Relaxed structures: YNi2Ga

Films of YNi2Ga were cut with (10-10) or (11-20) faces. Each has the bulk's composition, and bare surfaces. Indices refer to the conventional cell of the ordered crystal (P63/mmc). The in-plane lattice was held at the bulk's, and all atoms relaxed.

The (10-10) surface of YNi2Ga (P63/mmc), 10.6 Å film, relaxed in r2SCAN:
24
Lattice="4.1098 0 0 0 8.9137 0 0 0 22.4549" pbc="T T F"
Ni 0 5.433 6.711
Ni 0 7.938 6.711
Y 0 2.228 6.779
Ga 2.055 4.571 7.589
Ga 2.055 8.799 7.589
Ni 0 0.529 8.784
Ni 0 3.928 8.784
Y 0 6.685 9.03
Y 2.055 2.228 9.996
Ni 2.055 4.938 10.051
Ni 2.055 8.433 10.051
Ga 0 0 11.227
Ga 0 4.457 11.227
Ni 2.055 0.481 12.404
Ni 2.055 3.976 12.404
Y 2.055 6.685 12.458
Y 0 2.228 13.425
Ni 0 4.986 13.671
Ni 0 8.385 13.671
Ga 2.055 0.115 14.866
Ga 2.055 4.342 14.866
Ni 0 0.976 15.744
Ni 0 3.481 15.744
Y 0 6.685 15.676

The (10-10) surface of YNi2Ga (P63/mmc), 10.6 Å film, relaxed in PBEsol:
24
Lattice="4.094 0 0 0 8.7569 0 0 0 22.4549" pbc="T T F"
Ni 0 5.329 6.719
Ni 0 7.806 6.719
Y 0 2.189 6.77
Ga 2.047 4.503 7.612
Ga 2.047 8.633 7.612
Ni 0 0.559 8.8
Ni 0 3.819 8.8
Y 0 6.568 9.029
Y 2.047 2.189 10.003
Ni 2.047 4.881 10.058
Ni 2.047 8.254 10.058
Ga 0 0 11.227
Ga 0 4.378 11.227
Ni 2.047 0.503 12.396
Ni 2.047 3.876 12.396
Y 2.047 6.568 12.452
Y 0 2.189 13.426
Ni 0 4.937 13.655
Ni 0 8.198 13.655
Ga 2.047 0.124 14.843
Ga 2.047 4.254 14.843
Ni 0 0.951 15.736
Ni 0 3.428 15.736
Y 0 6.568 15.685

The (11-20) surface of YNi2Ga (P63/mmc), 10.2 Å film, relaxed in r2SCAN:
40
Lattice="8.9137 0 0 0 7.1184 0 0 0 21.1882" pbc="T T F"
Y 6.685 1.165 6.544
Ga 0 3.559 6.528
Ga 4.457 3.559 6.528
Y 2.228 5.953 6.544
Ni 0.477 1.186 6.596
Ni 3.98 1.186 6.596
Ni 4.934 5.933 6.596
Ni 8.437 5.933 6.596
Y 2.228 2.367 8.518
Y 6.685 4.751 8.518
Ga 0 0 8.587
Ga 4.457 0 8.587
Ni 5.074 2.374 8.553
Ni 8.297 2.374 8.553
Ni 0.617 4.744 8.553
Ni 3.84 4.744 8.553
Ni 0.564 1.204 10.594
Ni 3.893 1.204 10.594
Y 6.685 1.176 10.594
Ga 0 3.559 10.594
Ga 4.457 3.559 10.594
Y 2.228 5.943 10.594
Ni 5.021 5.915 10.594
Ni 8.35 5.915 10.594
Ga 0 0 12.602
Ga 4.457 0 12.602
Ni 5.074 2.374 12.635
Ni 8.297 2.374 12.635
Ni 0.617 4.744 12.635
Ni 3.84 4.744 12.635
Y 2.228 2.367 12.67
Y 6.685 4.751 12.67
Ni 0.477 1.186 14.592
Ni 3.98 1.186 14.592
Y 6.685 1.165 14.644
Ni 4.934 5.933 14.592
Ni 8.437 5.933 14.592
Y 2.228 5.953 14.644
Ga 0 3.559 14.66
Ga 4.457 3.559 14.66

The (11-20) surface of YNi2Ga (P63/mmc), 10.2 Å film, relaxed in PBEsol:
40
Lattice="8.7569 0 0 0 7.0911 0 0 0 21.1882" pbc="T T F"
Ga 0 3.546 6.538
Ga 4.378 3.546 6.538
Ni 0.522 1.186 6.608
Ni 3.856 1.186 6.608
Y 6.568 1.158 6.554
Y 2.189 5.933 6.554
Ni 4.901 5.905 6.608
Ni 8.235 5.905 6.608
Y 2.189 2.351 8.53
Y 6.568 4.74 8.53
Ga 0 0 8.586
Ga 4.378 0 8.586
Ni 5.016 2.363 8.558
Ni 8.119 2.363 8.558
Ni 0.638 4.728 8.558
Ni 3.74 4.728 8.558
Ni 0.571 1.198 10.594
Ni 3.807 1.198 10.594
Y 6.568 1.168 10.594
Ga 0 3.546 10.594
Ga 4.378 3.546 10.594
Y 2.189 5.924 10.594
Ni 4.95 5.893 10.594
Ni 8.186 5.893 10.594
Ga 0 0 12.602
Ga 4.378 0 12.602
Ni 5.016 2.363 12.63
Ni 8.119 2.363 12.63
Ni 0.638 4.728 12.63
Ni 3.74 4.728 12.63
Y 2.189 2.351 12.658
Y 6.568 4.74 12.658
Ni 0.522 1.186 14.58
Ni 3.856 1.186 14.58
Y 6.568 1.158 14.634
Ga 0 3.546 14.65
Ga 4.378 3.546 14.65
Y 2.189 5.933 14.634
Ni 4.901 5.905 14.58
Ni 8.235 5.905 14.58
